Relaxed structures: ZnGeO3

In ZnGeO3, one Zn atom in 14 was replaced by Ag or Hg. All runs used one cell of 70 atoms, in which the atoms and the lattice relaxed.

Ag substituting for Zn in ZnGeO3 (R3c), 1 in 14, spin-polarized, relaxed in r2SCAN:
{"group": "R3", "cell": {"a": 13.316, "c": 13.067}, "sites": [["Ag", "3a", 0, 0, 0.9979], ["Ge", "3a", 0, 0, 0.2245], ["Ge", "3a", 0, 0, 0.7244], ["Ge", "9b", 0.0477, 0.2374, 0.3897], ["Ge", "9b", 0.0484, 0.2402, 0.8893], ["Ge", "9b", 0.1401, 0.7148, 0.7236], ["Ge", "9b", 0.1437, 0.7147, 0.2237], ["O", "9b", 0.0014, 0.6501, 0.797], ["O", "9b", 0.0227, 0.3466, 0.9617], ["O", "9b", 0.0268, 0.8983, 0.1325], ["O", "9b", 0.0375, 0.5504, 0.9625], ["O", "9b", 0.0403, 0.5848, 0.2983], ["O", "9b", 0.0501, 0.8878, 0.4629], ["O", "9b", 0.0651, 0.9252, 0.7977], ["O", "9b", 0.0693, 0.5822, 0.6308], ["O", "9b", 0.1213, 0.3771, 0.4607], ["O", "9b", 0.1315, 0.0573, 0.6299], ["O", "9b", 0.132, 0.026, 0.2965], ["O", "9b", 0.1457, 0.3638, 0.7968], ["O", "9b", 0.1606, 0.4012, 0.1293], ["O", "9b", 0.1784, 0.0655, 0.9599], ["Zn", "3a", 0, 0, 0.5006], ["Zn", "9b", 0.047, 0.2385, 0.6657], ["Zn", "9b", 0.0482, 0.2388, 0.1664], ["Zn", "9b", 0.143, 0.7142, 0.9997], ["Zn", "9b", 0.1448, 0.7159, 0.4996]]}

Ag substituting for Zn in ZnGeO3 (R3c), 1 in 14, spin-polarized, relaxed in PBEsol:
{"group": "R3", "cell": {"a": 13.348, "c": 13.105}, "sites": [["Ag", "3a", 0, 0, 0.0004], ["Ge", "3a", 0, 0, 0.2752], ["Ge", "3a", 0, 0, 0.775], ["Ge", "9b", 0.048, 0.8103, 0.4426], ["Ge", "9b", 0.0481, 0.8068, 0.9428], ["Ge", "9b", 0.1417, 0.4266, 0.7769], ["Ge", "9b", 0.1436, 0.4292, 0.2765], ["O", "9b", 0.0085, 0.3201, 0.7053], ["O", "9b", 0.017, 0.6831, 0.5368], ["O", "9b", 0.0269, 0.1331, 0.704], ["O", "9b", 0.0308, 0.4782, 0.5371], ["O", "9b", 0.0447, 0.4558, 0.873], ["O", "9b", 0.0563, 0.1312, 0.3706], ["O", "9b", 0.0656, 0.1768, 0.0407], ["O", "9b", 0.0668, 0.4937, 0.2045], ["O", "9b", 0.1231, 0.7499, 0.0356], ["O", "9b", 0.1289, 0.101, 0.8676], ["O", "9b", 0.1409, 0.0759, 0.203], ["O", "9b", 0.1526, 0.751, 0.703], ["O", "9b", 0.154, 0.7822, 0.3712], ["O", "9b", 0.1612, 0.112, 0.5376], ["Zn", "3a", 0, 0, 0.4985], ["Zn", "9b", 0.0475, 0.8097, 0.6661], ["Zn", "9b", 0.0492, 0.8114, 0.1663], ["Zn", "9b", 0.1419, 0.4282, 0], ["Zn", "9b", 0.1425, 0.4277, 0.4993]]}

Ag substituting for Zn in ZnGeO3 (R3c), 1 in 14, spin-polarized, relaxed in r2SCAN+D3(BJ)-ATM:
{"group": "R3", "cell": {"a": 13.295, "c": 13.034}, "sites": [["Ag", "3a", 0, 0, 0.9977], ["Ge", "3a", 0, 0, 0.2244], ["Ge", "3a", 0, 0, 0.7243], ["Ge", "9b", 0.0477, 0.2374, 0.3897], ["Ge", "9b", 0.0484, 0.2402, 0.8893], ["Ge", "9b", 0.1401, 0.7148, 0.7236], ["Ge", "9b", 0.1437, 0.7147, 0.2237], ["O", "9b", 0.0014, 0.6501, 0.7971], ["O", "9b", 0.0227, 0.3466, 0.9618], ["O", "9b", 0.0267, 0.8983, 0.1326], ["O", "9b", 0.0375, 0.5504, 0.9626], ["O", "9b", 0.0404, 0.5848, 0.2985], ["O", "9b", 0.0502, 0.8878, 0.463], ["O", "9b", 0.0651, 0.9253, 0.7978], ["O", "9b", 0.0693, 0.5822, 0.6309], ["O", "9b", 0.1213, 0.3771, 0.4608], ["O", "9b", 0.1315, 0.0573, 0.63], ["O", "9b", 0.132, 0.026, 0.2965], ["O", "9b", 0.1458, 0.3638, 0.7969], ["O", "9b", 0.1606, 0.4012, 0.1293], ["O", "9b", 0.1785, 0.0656, 0.9599], ["Zn", "3a", 0, 0, 0.5003], ["Zn", "9b", 0.047, 0.2386, 0.6655], ["Zn", "9b", 0.0481, 0.2388, 0.1661], ["Zn", "9b", 0.143, 0.7142, 0.9994], ["Zn", "9b", 0.1448, 0.7159, 0.4993]]}

Hg substituting for Zn in ZnGeO3 (R3c), 1 in 14, relaxed in r2SCAN:
{"group": "R3", "cell": {"a": 13.334, "c": 13.058}, "sites": [["Ge", "3a", 0, 0, 0.2776], ["Ge", "3a", 0, 0, 0.7788], ["Ge", "9b", 0.0476, 0.8065, 0.9415], ["Ge", "9b", 0.0482, 0.8105, 0.4423], ["Ge", "9b", 0.1395, 0.424, 0.7774], ["Ge", "9b", 0.1441, 0.4297, 0.277], ["Hg", "3a", 0, 0, 0.0247], ["O", "9b", 0.0084, 0.319, 0.7047], ["O", "9b", 0.018, 0.6836, 0.5357], ["O", "9b", 0.0256, 0.1315, 0.7035], ["O", "9b", 0.0304, 0.4786, 0.5359], ["O", "9b", 0.0436, 0.4545, 0.8722], ["O", "9b", 0.0567, 0.1315, 0.3697], ["O", "9b", 0.0657, 0.1822, 0.038], ["O", "9b", 0.0678, 0.4939, 0.2038], ["O", "9b", 0.1222, 0.7479, 0.0338], ["O", "9b", 0.1283, 0.1023, 0.8674], ["O", "9b", 0.1389, 0.0746, 0.2008], ["O", "9b", 0.1533, 0.7828, 0.37], ["O", "9b", 0.1538, 0.7511, 0.7025], ["O", "9b", 0.1624, 0.1122, 0.5364], ["Zn", "3a", 0, 0, 0.5018], ["Zn", "9b", 0.0477, 0.8103, 0.6675], ["Zn", "9b", 0.0497, 0.811, 0.167], ["Zn", "9b", 0.1416, 0.4276, 0.0011], ["Zn", "9b", 0.1443, 0.4286, 0.5008]]}

Hg substituting for Zn in ZnGeO3 (R3c), 1 in 14, relaxed in PBEsol:
{"group": "R3", "cell": {"a": 13.367, "c": 13.095}, "sites": [["Ge", "3a", 0, 0, 0.2769], ["Ge", "3a", 0, 0, 0.7787], ["Ge", "9b", 0.0474, 0.8064, 0.941], ["Ge", "9b", 0.0482, 0.8106, 0.4419], ["Ge", "9b", 0.1397, 0.4239, 0.7771], ["Ge", "9b", 0.1441, 0.4297, 0.2766], ["Hg", "3a", 0, 0, 0.0243], ["O", "9b", 0.0074, 0.319, 0.7051], ["O", "9b", 0.0169, 0.6834, 0.5361], ["O", "9b", 0.0264, 0.1326, 0.7041], ["O", "9b", 0.0307, 0.4778, 0.5366], ["O", "9b", 0.0445, 0.4556, 0.8726], ["O", "9b", 0.0556, 0.1312, 0.3702], ["O", "9b", 0.0659, 0.1812, 0.0386], ["O", "9b", 0.0668, 0.4938, 0.2042], ["O", "9b", 0.1231, 0.7491, 0.0343], ["O", "9b", 0.1287, 0.1015, 0.8678], ["O", "9b", 0.1397, 0.0758, 0.2011], ["O", "9b", 0.1526, 0.7509, 0.703], ["O", "9b", 0.1535, 0.782, 0.3704], ["O", "9b", 0.1613, 0.112, 0.537], ["Zn", "3a", 0, 0, 0.5006], ["Zn", "9b", 0.0476, 0.8104, 0.6665], ["Zn", "9b", 0.0498, 0.811, 0.166], ["Zn", "9b", 0.1417, 0.4276, 0.0001], ["Zn", "9b", 0.1442, 0.4285, 0.4997]]}

Hg substituting for Zn in ZnGeO3 (R3c), 1 in 14, relaxed in r2SCAN+D3(BJ)-ATM:
{"group": "R3", "cell": {"a": 13.313, "c": 13.025}, "sites": [["Ge", "3a", 0, 0, 0.2777], ["Ge", "3a", 0, 0, 0.7789], ["Ge", "9b", 0.0476, 0.8065, 0.9415], ["Ge", "9b", 0.0483, 0.8105, 0.4424], ["Ge", "9b", 0.1395, 0.424, 0.7774], ["Ge", "9b", 0.1441, 0.4297, 0.2771], ["Hg", "3a", 0, 0, 0.025], ["O", "9b", 0.0085, 0.319, 0.7046], ["O", "9b", 0.0181, 0.6836, 0.5355], ["O", "9b", 0.0256, 0.1315, 0.7034], ["O", "9b", 0.0304, 0.4787, 0.5358], ["O", "9b", 0.0436, 0.4545, 0.872], ["O", "9b", 0.0567, 0.1315, 0.3697], ["O", "9b", 0.0656, 0.1822, 0.0379], ["O", "9b", 0.0678, 0.4939, 0.2037], ["O", "9b", 0.1222, 0.7478, 0.0337], ["O", "9b", 0.1283, 0.1023, 0.8673], ["O", "9b", 0.1388, 0.0746, 0.2007], ["O", "9b", 0.1533, 0.7828, 0.3699], ["O", "9b", 0.1538, 0.7511, 0.7024], ["O", "9b", 0.1624, 0.1122, 0.5363], ["Zn", "3a", 0, 0, 0.5021], ["Zn", "9b", 0.0477, 0.8103, 0.6678], ["Zn", "9b", 0.0497, 0.811, 0.1673], ["Zn", "9b", 0.1416, 0.4275, 0.0014], ["Zn", "9b", 0.1443, 0.4286, 0.5011]]}

Hg substituting for Zn in ZnGeO3 (R3c), 1 in 14, relaxed in HSE06:
{"group": "R3", "cell": {"a": 13.32, "c": 13.06}, "sites": [["Ge", "3a", 0, 0, 0.2777], ["Ge", "3a", 0, 0, 0.779], ["Ge", "9b", 0.0476, 0.8067, 0.9417], ["Ge", "9b", 0.0482, 0.8105, 0.4426], ["Ge", "9b", 0.1396, 0.4241, 0.7776], ["Ge", "9b", 0.144, 0.4297, 0.2772], ["Hg", "3a", 0, 0, 0.0246], ["O", "9b", 0.009, 0.319, 0.7047], ["O", "9b", 0.0187, 0.6839, 0.5358], ["O", "9b", 0.025, 0.1311, 0.7035], ["O", "9b", 0.03, 0.4789, 0.5361], ["O", "9b", 0.0433, 0.4539, 0.8721], ["O", "9b", 0.0572, 0.1314, 0.3698], ["O", "9b", 0.0652, 0.1817, 0.038], ["O", "9b", 0.0684, 0.4943, 0.2038], ["O", "9b", 0.1216, 0.7477, 0.0341], ["O", "9b", 0.1279, 0.1025, 0.8675], ["O", "9b", 0.1386, 0.074, 0.2009], ["O", "9b", 0.1534, 0.7834, 0.37], ["O", "9b", 0.1543, 0.751, 0.7026], ["O", "9b", 0.163, 0.1125, 0.5365], ["Zn", "3a", 0, 0, 0.5014], ["Zn", "9b", 0.0476, 0.8103, 0.6671], ["Zn", "9b", 0.0497, 0.8109, 0.1667], ["Zn", "9b", 0.1417, 0.4276, 0.0008], ["Zn", "9b", 0.1444, 0.4286, 0.5003]]}
